Relaxed structures: Ti2PtAl3

One point defect at a time was put into Ti2PtAl3: Ti vacancy (next to 10 Al and 2 Ti); O interstitial. The perfect cell has 24 atoms. Its lattice was held, and the atoms relaxed.

Ti2PtAl3 (Imma), relaxed in r2SCAN (VASP):
{"group": "Imma", "cell": {"a": 3.921, "b": 3.947, "c": 23.933}, "sites": [["Al", "4e", 0, 0.25, 0.1201], ["Al", "4e", 0, 0.25, 0.2893], ["Al", "4e", 0, 0.25, 0.621], ["Pt", "4e", 0, 0.25, 0.4572], ["Ti", "4e", 0, 0.25, 0.7981], ["Ti", "4e", 0, 0.25, 0.9593]]}

Ti2PtAl3 (Imma), relaxed in PBEsol (VASP):
{"group": "Imma", "cell": {"a": 3.91, "b": 3.929, "c": 23.832}, "sites": [["Al", "4e", 0, 0.25, 0.2107], ["Al", "4e", 0, 0.25, 0.3802], ["Al", "4e", 0, 0.25, 0.8795], ["Pt", "4e", 0, 0.25, 0.0422], ["Ti", "4e", 0, 0.25, 0.5403], ["Ti", "4e", 0, 0.25, 0.7018]]}

A neutral Ti vacancy (next to 10 Al and 2 Ti) in Ti2PtAl3 (Imma), 24-atom cell, relaxed in r2SCAN (VASP):
23
Lattice="-3.9208 3.9469 0 -3.9208 -3.9469 0 -1.9604 -1.9735 11.9667" pbc="T T T"
Ti -3.928 -0.987 0.958
Pt -5.889 0.986 1.039
Pt -1.953 0.988 1.039
Ti -3.913 2.961 0.958
Al -3.921 -2.96 2.884
Al -5.881 -0.987 2.929
Al -1.96 -0.987 2.89
Al -3.921 0.987 2.879
Ti -7.884 -0.987 4.856
Ti -3.878 -0.986 4.856
Al -5.881 -2.961 5.036
Al -5.882 0.987 5.036
Al -3.921 -2.96 6.964
Al -3.921 0.987 6.963
Ti -1.96 -0.987 7.147
Al -7.82 -0.988 9.025
Al -3.943 -0.985 9.025
Al -5.881 -2.957 9.062
Al -5.882 0.984 9.062
Pt -7.842 -2.96 10.937
Pt -3.921 -2.96 10.937
Ti -5.881 -4.934 10.999
Ti -5.881 -0.987 10.983

A neutral Ti vacancy (next to 10 Al and 2 Ti) in Ti2PtAl3 (Imma), 24-atom cell, relaxed in PBEsol (VASP):
23
Lattice="-3.9097 3.9288 0 -3.9097 -3.9288 0 -1.9549 -1.9644 11.9159" pbc="T T T"
Ti -3.918 -0.98 0.946
Ti -3.902 2.945 0.946
Pt -5.872 0.981 1.02
Pt -1.947 0.983 1.02
Al -3.91 -2.947 2.862
Al -5.865 -0.982 2.905
Al -1.955 -0.982 2.866
Al -3.91 0.982 2.86
Ti -7.869 -0.983 4.83
Ti -3.86 -0.982 4.83
Al -5.864 -2.943 5.016
Al -5.865 0.978 5.016
Al -3.91 -2.947 6.933
Al -3.91 0.982 6.932
Ti -1.955 -0.982 7.117
Al -5.864 -2.942 9.032
Al -7.802 -0.983 9.004
Al -3.928 -0.981 9.004
Al -5.865 0.978 9.032
Pt -7.819 -2.947 10.903
Pt -3.91 -2.947 10.904
Ti -5.865 -0.982 10.947
Ti -5.865 -4.911 10.963

A neutral O interstitial in Ti2PtAl3 (Imma), 24-atom cell, relaxed in r2SCAN (VASP):
25
Lattice="-3.9208 3.9469 0 -3.9208 -3.9469 0 -1.9604 -1.9735 11.9667" pbc="T T T"
Ti -3.921 -0.987 0.943
Pt -5.881 0.987 1.023
Pt -1.96 0.987 1.01
Ti -3.921 2.96 0.952
Al -3.918 -2.965 2.85
Al -3.924 0.991 2.85
Al -5.878 -0.985 2.875
Al -1.964 -0.988 2.875
Ti -7.842 -0.987 4.815
Ti -3.921 -0.987 4.816
Al -5.881 -2.96 4.991
Al -5.881 0.987 4.992
Al -3.921 -2.897 6.888
Al -3.921 0.923 6.888
O -7.842 -0.987 7.123
Ti -5.775 -0.988 7.163
Ti -2.066 -0.986 7.163
Al -5.881 -2.96 9.12
Al -7.842 -0.987 9.133
Al -3.921 -0.987 9.127
Al -5.881 0.987 9.118
Pt -3.919 -2.972 10.923
Pt -7.844 -2.948 10.923
Ti -5.887 -4.934 10.999
Ti -5.876 -0.987 10.999

A neutral O interstitial in Ti2PtAl3 (Imma), 24-atom cell, relaxed in PBEsol (VASP):
25
Lattice="-3.9097 3.9288 0 -3.9097 -3.9288 0 -1.9549 -1.9644 11.9159" pbc="T T T"
Ti -3.91 -0.982 0.936
Pt -5.865 0.982 1.014
Pt -1.955 0.982 1.006
Ti -3.91 2.947 0.953
Al -3.909 -2.945 2.831
Al -3.91 0.981 2.831
Al -5.858 -0.982 2.854
Al -1.962 -0.983 2.854
Ti -7.819 -0.982 4.76
Ti -3.91 -0.982 4.812
Al -5.865 -2.947 4.963
Al -5.865 0.982 4.963
Al -3.907 -2.863 6.909
O -7.819 -0.982 6.885
Al -3.912 0.898 6.909
Ti -5.799 -0.988 7.143
Ti -2.02 -0.977 7.143
Al -5.865 -2.947 9.079
Al -7.819 -0.982 9.127
Al -3.91 -0.982 9.102
Al -5.865 0.982 9.077
Pt -3.907 -2.956 10.919
Pt -7.823 -2.937 10.919
Ti -5.872 -4.912 10.966
Ti -5.857 -0.981 10.966
